Computed properties of Sc3MnC3 (Cmcm)

The starting structure is a calculated one, made by putting other elements into a structure from the Materials Project or the Crystallography Open Database and relaxing it with the learned potential PET-OMat.

Structure relaxed by r2SCAN in our DFT code. Also run on that structure: the hybrid HSE06 (our DFT code). Relaxed separately: PBEsol (our DFT code).

Computing times, on virtual CPUs of a shared Intel Xeon server
Method | k-points | One run
r2SCAN (our DFT code) | 6×6×7 | 3 min on 8 CPUs
r2SCAN (VASP) | 6×6×7 | not given
PBEsol (our DFT code) | 6×6×7 | 2.2 min on 2 CPUs
r2SCAN (our DFT code, second run) | 6×6×7 | 5.7 min on 1 CPU
HSE06 (our DFT code) | 6×6×7 | 4.3 min on 8 CPUs
One run is the wall time to compute the 14-atom cell from scratch, at fixed geometry with those k-points, plus any analysis of its bands, orbitals and charges, which differs between methods.

The properties listed below are for a state with no moment on Mn. The formation energy's elemental references include diamond-cubic C and antiferromagnetic fcc Mn. HSE06 tends to make a metal's bands too wide and its moments too large, so a GGA is often nearer to measurement. The density of states is a broadened average over interpolated bands, and can be 20% or more from the value at the Fermi level itself.

The crystal is orthorhombic (Cmcm). Its primitive cell in extended XYZ format, in Å:
14
Lattice="4.0176 -4.8311 0 4.0176 4.8311 0 0 0 4.708" pbc="T T T"
C 4.018 3.647 3.531
C 4.018 -3.647 1.177
C 5.664 1.195 3.531
C 2.371 -1.195 1.177
C 5.664 -1.195 1.177
C 2.371 1.195 3.531
Sc 4.018 -3.786 3.531
Sc 4.018 3.786 1.177
Sc 5.753 -1.156 3.531
Sc 2.282 1.156 1.177
Sc 5.753 1.156 1.177
Sc 2.282 -1.156 3.531
Mn 4.018 1.868 3.531
Mn 4.018 -1.868 1.177

Property | Method and value
Formation energy (eV/atom) | r2SCAN gives −0.578, PBEsol gives −0.513
Volume per atom (Å³) | r2SCAN gives 13.05, PBEsol gives 12.71
Bulk modulus (GPa) | PBEsol gives 153
Density of states within 0.4 eV of E_F (states/eV per atom) | r2SCAN gives 0.53, HSE06 gives 0.40, PBEsol gives 0.54
Shear modulus (GPa) | PBEsol gives 82
Debye temperature from elasticity (K) | PBEsol gives 625

It has no band gap in r2SCAN, and the states at the Fermi level are mainly Sc d and Mn d. It has none in HSE06 either.

At 0 K, PBEsol finds no imaginary vibration at the zone centre.